Computed properties of Ta3WB4 (Cm)

This crystal was built from WB (Cmcm) by replacing 75% of the W by Ta in an ordered pattern.

How was it computed?
The geometry is from r2SCAN (VASP, 520 eV cutoff) under symmetry constraints. Single-point runs followed with RPA@r2SCAN (VASP). Values from the machine-learned potential MACE-MPA-0 follow a separate relaxation.

Computing times, on virtual CPUs of a shared AMD EPYC server
Method | k-points | One run
r2SCAN (VASP) | 8×8×8 | not given
r2SCAN (GPAW) | 8×8×8 | 4.1 min on 8 CPUs
RPA@r2SCAN (VASP) | n/a | not given
MACE-MPA-0 | n/a | under 1 s on 1 CPU
One run is the wall time to compute the 8-atom cell from scratch, at fixed geometry with those k-points, plus any analysis of its bands, orbitals and charges, which differs between methods. The RPA's time for a cell covers about twenty starts of its program, on the primitive cell and several k-meshes, which count as one run.

The RPA's numerical error is about 5 meV per atom in a crystal with a clear gap and 15 in one without, or at times three times that, so it doesn't resolve smaller differences. The density of states is a broadened average over interpolated bands, and can be 20% or more from the value at the Fermi level itself.

Where are the atoms?
The crystal is monoclinic (Cm). Its primitive cell in extended XYZ format, in Å:
8
Lattice="3.2521 -0.0003 3.14 -3.2521 0.0003 3.14 1.6264 -4.3127 0" pbc="T T T"
B -1.625 -0.523 3.921
B 1.627 -0.523 3.929
B 3.247 -3.802 2.355
B 0.004 -3.797 2.355
Ta 1.627 -3.056 0.784
Ta 1.627 -3.056 3.926
Ta 0 -1.26 5.495
W -0.002 -1.236 2.355

What does the calculation predict?
Formation energy (eV/atom): r2SCAN gives −0.750, RPA@r2SCAN gives −0.742, MACE-MPA-0 gives −0.729
Volume per atom (Å³): r2SCAN gives 11.01, MACE-MPA-0 gives 11.12
Bulk modulus (GPa): MACE-MPA-0 gives 364
Density of states within 0.4 eV of E_F (states/eV per atom): r2SCAN gives 0.27

It has no band gap in r2SCAN, and the states at the Fermi level are mainly Ta d and W d.

What is known of its stability?
At 0 K, MACE-MPA-0 finds no imaginary vibration in a supercell of 64 atoms. Its r2SCAN energy of mixing from WB and TaB in the Cmcm structure is −12 meV/atom. In RPA@r2SCAN (VASP), at the r2SCAN geometry, this crystal's energy of mixing from WB and TaB in the Cmcm structure is −10.0 meV/atom. Between two structures, the frozen 4f shell of Ta or W can add up to 5 meV per atom for each 1% by which their volumes differ.